Relaxed structures: Sb

The amount of As in Sb was varied, by putting it in place of one Sb atom in cells of 54, 32 and 16 atoms. In each cell the atoms and the lattice relaxed.

As substituting for Sb in Sb (R-3m), 1.85% As, relaxed in LDA (VASP):
{"group": "R3m", "cell": {"a": 12.897, "c": 32.744}, "sites": [["As", "3a", 0, 0, 0.09], ["Sb", "3a", 0, 0, 0.2464], ["Sb", "3a", 0, 0, 0.4212], ["Sb", "3a", 0, 0, 0.5789], ["Sb", "3a", 0, 0, 0.754], ["Sb", "3a", 0, 0, 0.9109], ["Sb", "9b", 0.1096, 0.2192, 0.0243], ["Sb", "9b", 0.1096, 0.5548, 0.5313], ["Sb", "9b", 0.1106, 0.5553, 0.3566], ["Sb", "9b", 0.1106, 0.5553, 0.0238], ["Sb", "9b", 0.1107, 0.2214, 0.1991], ["Sb", "9b", 0.1108, 0.5554, 0.1987], ["Sb", "9b", 0.2123, 0.1062, 0.133], ["Sb", "9b", 0.2209, 0.4418, 0.9775], ["Sb", "9b", 0.2215, 0.1108, 0.9766], ["Sb", "9b", 0.2221, 0.4441, 0.1346], ["Sb", "9b", 0.2221, 0.4442, 0.3099], ["Sb", "9b", 0.2222, 0.4444, 0.4676], ["Sb", "18c", 0.0001, 0.3321, 0.0876], ["Sb", "18c", 0.0002, 0.3339, 0.5789]]}

As substituting for Sb in Sb (R-3m), 3.12% As, relaxed in LDA (VASP):
{"group": "R3m", "cell": {"a": 17.138, "c": 11.026}, "sites": [["As", "3a", 0, 0, 0.2711], ["Sb", "3a", 0, 0, 0.7368], ["Sb", "9b", 0.0794, 0.1589, 0.3985], ["Sb", "9b", 0.0833, 0.1666, 0.9297], ["Sb", "9b", 0.1653, 0.0827, 0.0701], ["Sb", "9b", 0.1667, 0.3335, 0.0693], ["Sb", "9b", 0.1671, 0.3341, 0.5981], ["Sb", "9b", 0.1674, 0.0837, 0.598], ["Sb", "18c", 0.0001, 0.2487, 0.2637], ["Sb", "18c", 0.0826, 0.4156, 0.4032]]}

As substituting for Sb in Sb (R-3m), 6.25% As, relaxed in LDA (VASP):
{"group": "R3m", "cell": {"a": 8.558, "c": 21.825}, "sites": [["As", "3a", 0, 0, 0.1353], ["Sb", "3a", 0, 0, 0.3681], ["Sb", "3a", 0, 0, 0.6322], ["Sb", "3a", 0, 0, 0.868], ["Sb", "9b", 0.001, 0.5005, 0.1316], ["Sb", "9b", 0.0014, 0.5007, 0.6319], ["Sb", "9b", 0.0134, 0.5067, 0.866], ["Sb", "9b", 0.1671, 0.3341, 0.7026]]}
